Crystal record: AsSbSeTe2 (C2/m)

AsSbSeTe2 was derived from BiSbSeTe2 (C2/m; itself made from Sb2SeTe2 by substitution) by rearranging the Sb and Bi atoms into a pattern of space group C2/m, then replacing Bi by As.

How was it computed?
We optimised the atoms and lattice with plane-wave PBE+D3(BJ) in VASP, keeping the symmetry.

Computing times, on virtual CPUs of a shared server
Method | k-points | One run
PBE+D3(BJ) (VASP) | 7×4×7 | 3.1 min on 2 CPUs
One run is the wall time to compute the 10-atom cell from scratch, at fixed geometry with those k-points, plus any analysis of its bands, orbitals and charges, which differs between methods.

What does the calculation predict?
Method | Formation energy (eV/atom) | Volume per atom (Å³)
PBE+D3(BJ) | −0.114 | 27.78

It has no band gap in PBE+D3(BJ).

Where are the atoms?
The crystal is monoclinic (C2/m). Its primitive cell in POSCAR format:
AsSbSeTe2
1.0
0.0003 4.0712 -0.0022
-0.806 0.0038 7.0379
9.6988 -2.0362 -0.0243
Se Sb As Te
2 2 2 4
Direct
0.749 0.2444 0.498
0.249 0.7444 0.498
0.1616 0.047 0.3231
0.3364 0.4419 0.6729
0.8401 0.9358 0.6801
0.6579 0.5531 0.3159
0.4241 0.1188 0.8482
0.0739 0.3701 0.1479
0.927 0.6509 0.854
0.571 0.838 0.1421

Sb has 3 Se at 2.88 to 2.90 and 3 Te at 2.97 to 3.01 Å.